Orthorhombic Cs2SeF2BrCl3 from first principles

This crystal was built from Cs2SeF2Cl4 (I4/mmm) by replacing 25% of the Cl by Br in an ordered pattern.

Method
Structure relaxed by r2SCAN in our DFT code. Also run on that structure: the hybrid HSE06 (our DFT code). Relaxed separately: PBEsol (our DFT code).

Computing times, on virtual CPUs of a shared AMD EPYC server
Method | k-points | One run
r2SCAN (our DFT code) | 5×5×5 | 73 s on 1 CPU
PBEsol (our DFT code) | 5×5×5 | 43 s on 1 CPU
r2SCAN+D3(BJ)-ATM (our DFT code) | 5×5×5 | 58 s on 1 CPU
rMS-RPBEl (VASP) | 5×5×5 | not given
DSH (VASP) | 3×3×3 | not given
HSE06 (our DFT code) | 3×3×3 | 70 s on 1 CPU
One run is the wall time to compute the 9-atom cell from scratch, at fixed geometry with those k-points, plus any analysis of its bands, orbitals and charges, which differs between methods. One run of DSH (VASP) leaves out the run for its permittivity.

A machine-learned potential finds that this structure, once disturbed, distorts and gains at least 6 meV per atom. The formation energy's elemental references include the Br2 molecule.

Structure
The crystal is orthorhombic (Fmm2). Its primitive cell in extended XYZ format, in Å:
9
Lattice="0 5.1867 -5.2177 0 5.1867 5.2177 5.0015 -5.1867 0" pbc="T T T"
F 4.971 -3.272 0
F 4.971 3.272 0
Br 2.585 0 0
Cl 2.548 5.187 0
Cl 4.988 0 2.779
Cl 4.988 0 -2.779
Se 4.987 5.187 0
Cs 2.486 2.593 -2.609
Cs 2.486 2.593 2.609

Stability
At 0 K, r2SCAN finds it unstable, with imaginary vibration at the zone centre (down to 30i cm⁻¹).

Properties
Band gap (eV): r2SCAN gives 2.59, HSE06 gives 3.16, PBEsol gives 2.41
Formation energy (eV/atom): r2SCAN gives −1.657, PBEsol gives −1.569
Volume per atom (Å³): r2SCAN gives 30.08, PBEsol gives 29.07
Harmonic-mean electron mass (m_e): r2SCAN gives 0.836, PBEsol gives 0.772

In r2SCAN the gap is indirect; the valence edge is mainly Cl p and Br p; the conduction edge is mainly Se p and Cl p. rMS-RPBEl in the program VASP disagrees on the harmonic-mean electron mass, giving 1.571 m_e. The hybrid DSH in the program VASP disagrees on the band gap, giving 4.53 eV.